Relaxed structures: Cs2LaLuS4

In Cs2LaLuS4, every La atom was replaced by Sc or Y. Each began in the structure of Cs2LaLuS4, and the atoms and the lattice relaxed within its symmetry.

Cs2LaLuS4 (P-3m1), relaxed in LDA (GPAW):
{"group": "P-3m1", "cell": {"a": 4.069, "c": 15.679}, "sites": [["Cs", "2d", "1/3", "2/3", 0.2572], ["La", "1a", 0, 0, 0], ["Lu", "1b", 0, 0, 0.5], ["S", "2d", "1/3", "2/3", 0.5865], ["S", "2d", "1/3", "2/3", 0.8991]]}

Cs2LaLuS4 (P-3m1), relaxed in r2SCAN+D3(BJ)-ATM (our DFT code):
{"group": "P-3m1", "cell": {"a": 4.144, "c": 16.074}, "sites": [["Cs", "2d", "1/3", "2/3", 0.2569], ["La", "1a", 0, 0, 0], ["Lu", "1b", 0, 0, 0.5], ["S", "2d", "1/3", "2/3", 0.5856], ["S", "2d", "1/3", "2/3", 0.9004]]}

Cs2LaLuS4 (P-3m1), relaxed in TM (VASP):
{"group": "P-3m1", "cell": {"a": 4.118, "c": 16.059}, "sites": [["Cs", "2d", "1/3", "2/3", 0.2569], ["La", "1a", 0, 0, 0], ["Lu", "1b", 0, 0, 0.5], ["S", "2d", "1/3", "2/3", 0.5862], ["S", "2d", "1/3", "2/3", 0.8999]]}

Cs2ScLuS4 (P-3m1), relaxed in PBEsol (our DFT code):
{"group": "P-3m1", "cell": {"a": 3.89, "c": 15.705}, "sites": [["Cs", "2d", "1/3", "2/3", 0.2468], ["Lu", "1b", 0, 0, 0.5], ["S", "2d", "1/3", "2/3", 0.5926], ["S", "2d", "1/3", "2/3", 0.914], ["Sc", "1a", 0, 0, 0]]}

Cs2ScLuS4 (P-3m1), relaxed in r2SCAN+D3(BJ)-ATM (our DFT code):
{"group": "P-3m1", "cell": {"a": 3.919, "c": 15.916}, "sites": [["Cs", "2d", "1/3", "2/3", 0.247], ["Lu", "1b", 0, 0, 0.5], ["S", "2d", "1/3", "2/3", 0.5917], ["S", "2d", "1/3", "2/3", 0.9146], ["Sc", "1a", 0, 0, 0]]}

Cs2ScLuS4 (P-3m1), relaxed in TM (VASP):
{"group": "P-3m1", "cell": {"a": 3.906, "c": 15.877}, "sites": [["Cs", "2d", "1/3", "2/3", 0.247], ["Lu", "1b", 0, 0, 0.5], ["S", "2d", "1/3", "2/3", 0.5923], ["S", "2d", "1/3", "2/3", 0.9138], ["Sc", "1a", 0, 0, 0]]}

Cs2YLuS4 (P-3m1), relaxed in PBEsol (our DFT code):
{"group": "P-3m1", "cell": {"a": 3.992, "c": 15.801}, "sites": [["Cs", "2d", "1/3", "2/3", 0.2517], ["Lu", "1b", 0, 0, 0.5], ["S", "2d", "1/3", "2/3", 0.5896], ["S", "2d", "1/3", "2/3", 0.9066], ["Y", "1a", 0, 0, 0]]}

Cs2YLuS4 (P-3m1), relaxed in LDA (GPAW):
{"group": "P-3m1", "cell": {"a": 3.943, "c": 15.643}, "sites": [["Cs", "2d", "1/3", "2/3", 0.2518], ["Lu", "1b", 0, 0, 0.5], ["S", "2d", "1/3", "2/3", 0.59], ["S", "2d", "1/3", "2/3", 0.9061], ["Y", "1a", 0, 0, 0]]}

Cs2YLuS4 (P-3m1), relaxed in r2SCAN+D3(BJ)-ATM (our DFT code):
{"group": "P-3m1", "cell": {"a": 4.022, "c": 16.015}, "sites": [["Cs", "2d", "1/3", "2/3", 0.2518], ["Lu", "1b", 0, 0, 0.5], ["S", "2d", "1/3", "2/3", 0.5887], ["S", "2d", "1/3", "2/3", 0.9073], ["Y", "1a", 0, 0, 0]]}

Cs2YLuS4 (P-3m1), relaxed in TM (VASP):
{"group": "P-3m1", "cell": {"a": 4.01, "c": 16.01}, "sites": [["Cs", "2d", "1/3", "2/3", 0.2518], ["Lu", "1b", 0, 0, 0.5], ["S", "2d", "1/3", "2/3", 0.5893], ["S", "2d", "1/3", "2/3", 0.9069], ["Y", "1a", 0, 0, 0]]}

Cs2YLuS4 (P-3m1), held on the lattice of Cs2LaLuS4, relaxed in r2SCAN (our DFT code):
{"group": "P-3m1", "cell": {"a": 4.164, "c": 16.134}, "sites": [["Cs", "2d", "1/3", "2/3", 0.2517], ["Lu", "1b", 0, 0, 0.5], ["S", "2d", "1/3", "2/3", 0.5862], ["S", "2d", "1/3", "2/3", 0.91], ["Y", "1a", 0, 0, 0]]}

Cs2YLuS4 (P-3m1), held on the lattice of Cs2LaLuS4, relaxed in PBEsol (our DFT code):
{"group": "P-3m1", "cell": {"a": 4.116, "c": 15.842}, "sites": [["Cs", "2d", "1/3", "2/3", 0.2516], ["Lu", "1b", 0, 0, 0.5], ["S", "2d", "1/3", "2/3", 0.5873], ["S", "2d", "1/3", "2/3", 0.9091], ["Y", "1a", 0, 0, 0]]}

Cs2YLuS4 (P-3m1), held on the lattice of Cs2LaLuS4, relaxed in r2SCAN+D3(BJ)-ATM (our DFT code):
{"group": "P-3m1", "cell": {"a": 4.144, "c": 16.073}, "sites": [["Cs", "2d", "1/3", "2/3", 0.2518], ["Lu", "1b", 0, 0, 0.5], ["S", "2d", "1/3", "2/3", 0.5867], ["S", "2d", "1/3", "2/3", 0.9096], ["Y", "1a", 0, 0, 0]]}

Cs2YLuS4 (P-3m1), held on the lattice of Cs2LaLuS4, relaxed in TM (VASP):
{"group": "P-3m1", "cell": {"a": 4.118, "c": 16.059}, "sites": [["Cs", "2d", "1/3", "2/3", 0.2518], ["Lu", "1b", 0, 0, 0.5], ["S", "2d", "1/3", "2/3", 0.5873], ["S", "2d", "1/3", "2/3", 0.909], ["Y", "1a", 0, 0, 0]]}
